Relaxed structures: MgSiO3

A uniaxial stress strained MgSiO3 along [100]. Positive strain is tensile. Indices refer to the conventional cell of the ordered crystal (Pnma). The atoms and the rest of the lattice relaxed, so that the only stress is the imposed one.

MgSiO3 (Pnma), -0.75% uniaxial strain along [100], relaxed in PBEsol (VASP):
{"group": "Pnma", "cell": {"a": 4.907, "b": 6.931, "c": 4.796}, "sites": [["Mg", "4c", 0.0556, 0.25, 0.9858], ["O", "4c", 0.0348, 0.75, 0.6033], ["O", "8d", 0.2008, 0.5534, 0.1957], ["Si", "4b", 0, 0, 0.5]]}

MgSiO3 (Pnma), +0.75% uniaxial strain along [100], relaxed in PBEsol (VASP):
{"group": "Pnma", "cell": {"a": 4.981, "b": 6.903, "c": 4.782}, "sites": [["Mg", "4c", 0.0585, 0.25, 0.9845], ["O", "4c", 0.0346, 0.75, 0.6042], ["O", "8d", 0.2013, 0.5538, 0.1962], ["Si", "4b", 0, 0, 0.5]]}

MgSiO3 (Pnma), +1.5% uniaxial strain along [100], relaxed in PBEsol (VASP):
{"group": "Pnma", "cell": {"a": 5.018, "b": 6.89, "c": 4.775}, "sites": [["Mg", "4c", 0.0598, 0.25, 0.984], ["O", "4c", 0.0344, 0.75, 0.6045], ["O", "8d", 0.2014, 0.5539, 0.1964], ["Si", "4b", 0, 0, 0.5]]}

MgSiO3 (Pnma), +1.5% uniaxial strain along [100], other dimensions held, relaxed in PBEsol (VASP):
{"group": "Pnma", "cell": {"a": 5.018, "b": 6.917, "c": 4.789}, "sites": [["Mg", "4c", 0.0591, 0.25, 0.9842], ["O", "4c", 0.0344, 0.75, 0.6042], ["O", "8d", 0.2016, 0.5538, 0.1967], ["Si", "4b", 0, 0, 0.5]]}
